Nb2Co5Ni (Cmmm)

Nb2Co5Ni was built from NbAl3 (I4/mmm) by replacing Al by Co, then replacing 16.7% of the Co by Ni in an ordered pattern.

Method
Structure relaxed by r2SCAN in a DFT program. Relaxed separately: PBEsol and the machine-learned potential MACE-MPA-0.

Computing times, on virtual CPUs of a shared AMD EPYC server
Method | k-points | One run
r2SCAN | 9×9×7 | 3.1 min on 2 CPUs
PBEsol | 9×9×7 | 83 s on 1 CPU
MACE-MPA-0 | n/a | under 1 s on 1 CPU
PBEsol+DMFT (w2dynamics) | 8×8×8 | not given
One run is the wall time to compute the 8-atom cell from scratch, at fixed geometry with those k-points, plus any analysis of its bands, orbitals and charges, which differs between methods. DMFT's k-points and times are for primitive cells, which can have fewer atoms, and one run covers its bands and all the iterations of its loop.

r2SCAN tends to overstate a metal's moments. The density of states is a broadened average over interpolated bands, and can be 20% or more from the value at the Fermi level itself. Bulk Nb2Co5Ni was computed with parallel spins. At its relaxed geometry under PBEsol, one antiparallel start ends within 15 meV per magnetic atom, so the true order is left open. That test may not hold for r2SCAN, which finds much larger moments.

Properties
Property | Method and value
Formation energy (eV/atom) | r2SCAN gives −0.014, PBEsol gives −0.143, MACE-MPA-0 gives −0.095
Spin moment per atom (μB) | r2SCAN gives 0.62, PBEsol gives 0.41
Volume per atom (Å³) | r2SCAN gives 12.16, PBEsol gives 11.78, MACE-MPA-0 gives 12.41
Bulk modulus (GPa) | PBEsol gives 233, MACE-MPA-0 gives 210
Density of states within 0.4 eV of E_F (states/eV per atom) | r2SCAN gives 0.90, PBEsol gives 1.20
Shear modulus (GPa) | PBEsol gives 102, MACE-MPA-0 gives 96

It has no band gap in r2SCAN, and the states at the Fermi level are mainly Co d. Dynamical mean-field theory (PBEsol+DMFT in w2dynamics; U = 7.3 eV and J = 0.88 eV on Co d; U = 3 eV and J = 0.48 eV on Nb d; U = 8.5 eV and J = 0.93 eV on Ni d) describes the paramagnet at 600 K. Such results depend on U and J. The paramagnet is a Fermi liquid. It has a mass enhancement of 1.7 and no large unscreened d moment.

Stability
At 0 K, r2SCAN finds a vibration that is very soft or unstable, though PBEsol finds no imaginary vibration at the zone centre. Its r2SCAN energy of mixing from NbCo3 and NbNi3 in the I4/mmm structure is +25 meV/atom.

Structure
The crystal is orthorhombic, Cmmm (No. 65), with a = 5.125 Å, b = 7.427 Å, c = 5.114 Å. Its sites are Ni 2b (0, 1/2, 0); Co 2d (0, 0, 1/2), 8m (1/4, 1/4, 0.252); Nb 2a (0, 0, 0), 2c (0, 1/2, 1/2).